Relaxed structures: GaSb

A uniaxial stress strained GaSb along [11-20]. Positive strain is tensile. The atoms and the rest of the lattice relaxed, so that the only stress is the imposed one.

GaSb (P63mc), -2.4% uniaxial strain along [11-20], relaxed in PBEsol (VASP):
{"group": "Cmc2_1", "cell": {"a": 4.204, "b": 7.519, "c": 7.126}, "sites": [["Ga", "4a", 0, 0.3339, 0.4986], ["Sb", "4a", 0, 0.3365, 0.1265]]}

GaSb (P63mc), -2.4% uniaxial strain along [11-20], relaxed in r2SCAN (VASP):
{"group": "Cmc2_1", "cell": {"a": 4.218, "b": 7.537, "c": 7.15}, "sites": [["Ga", "4a", 0, 0.3329, 0.4986], ["Sb", "4a", 0, 0.337, 0.1265]]}

GaSb (P63mc), -1.2% uniaxial strain along [11-20], relaxed in PBEsol (VASP):
{"group": "Cmc2_1", "cell": {"a": 4.255, "b": 7.491, "c": 7.113}, "sites": [["Ga", "4a", 0, 0.3337, 0.4991], ["Sb", "4a", 0, 0.3349, 0.126]]}

GaSb (P63mc), -1.2% uniaxial strain along [11-20], relaxed in r2SCAN (VASP):
{"group": "Cmc2_1", "cell": {"a": 4.27, "b": 7.511, "c": 7.139}, "sites": [["Ga", "4a", 0, 0.333, 0.4991], ["Sb", "4a", 0, 0.3353, 0.126]]}

GaSb (P63mc), -1.2% uniaxial strain along [11-20], relaxed in PBE+D3 (CP2K):
{"group": "Cmc2_1", "cell": {"a": 4.309, "b": 7.583, "c": 7.205}, "sites": [["Ga", "4a", 0, 0.3333, 0.4989], ["Sb", "4a", 0, 0.3351, 0.1262]]}

GaSb (P63mc), +1.2% uniaxial strain along [11-20], relaxed in PBEsol (VASP):
{"group": "Cmc2_1", "cell": {"a": 4.359, "b": 7.431, "c": 7.09}, "sites": [["Ga", "4a", 0, 0.333, 0.9999], ["Sb", "4a", 0, 0.3318, 0.6252]]}

GaSb (P63mc), +1.2% uniaxial strain along [11-20], relaxed in r2SCAN (VASP):
{"group": "Cmc2_1", "cell": {"a": 4.373, "b": 7.459, "c": 7.117}, "sites": [["Ga", "4a", 0, 0.3337, 0.9999], ["Sb", "4a", 0, 0.3314, 0.6252]]}

GaSb (P63mc), +1.2% uniaxial strain along [11-20], relaxed in PBE+D3 (CP2K):
{"group": "Cmc2_1", "cell": {"a": 4.413, "b": 7.526, "c": 7.18}, "sites": [["Ga", "4a", 0, 0.3327, 0.9998], ["Sb", "4a", 0, 0.3321, 0.6253]]}

GaSb (P63mc), +2.4% uniaxial strain along [11-20], relaxed in PBEsol (VASP):
{"group": "Cmc2_1", "cell": {"a": 4.41, "b": 7.404, "c": 7.073}, "sites": [["Ga", "4a", 0, 0.3331, 0.0004], ["Sb", "4a", 0, 0.33, 0.6247]]}

GaSb (P63mc), +2.4% uniaxial strain along [11-20], relaxed in r2SCAN (VASP):
{"group": "Cmc2_1", "cell": {"a": 4.425, "b": 7.432, "c": 7.106}, "sites": [["Ga", "4a", 0, 0.3338, 0.0003], ["Sb", "4a", 0, 0.3297, 0.6248]]}

GaSb (P63mc), +2.4% uniaxial strain along [11-20], relaxed in PBE+D3 (CP2K):
{"group": "Cmc2_1", "cell": {"a": 4.466, "b": 7.499, "c": 7.166}, "sites": [["Ga", "4a", 0, 0.3331, 0.0003], ["Sb", "4a", 0, 0.3301, 0.6248]]}

GaSb (P63mc), +2.4% uniaxial strain along [11-20], other dimensions held, relaxed in PBEsol (VASP):
{"group": "Cmc2_1", "cell": {"a": 4.41, "b": 7.46, "c": 7.099}, "sites": [["Ga", "4a", 0, 0.3334, 0.0004], ["Sb", "4a", 0, 0.3307, 0.6247]]}

GaSb (P63mc), +2.4% uniaxial strain along [11-20], other dimensions held, relaxed in r2SCAN (VASP):
{"group": "Cmc2_1", "cell": {"a": 4.425, "b": 7.485, "c": 7.128}, "sites": [["Ga", "4a", 0, 0.3335, 0.0003], ["Sb", "4a", 0, 0.3308, 0.6248]]}

GaSb (P63mc), +2.4% uniaxial strain along [11-20], other dimensions held, relaxed in PBE+D3 (CP2K):
{"group": "Cmc2_1", "cell": {"a": 4.466, "b": 7.554, "c": 7.192}, "sites": [["Ga", "4a", 0, 0.3328, 0.0003], ["Sb", "4a", 0, 0.3314, 0.6248]]}
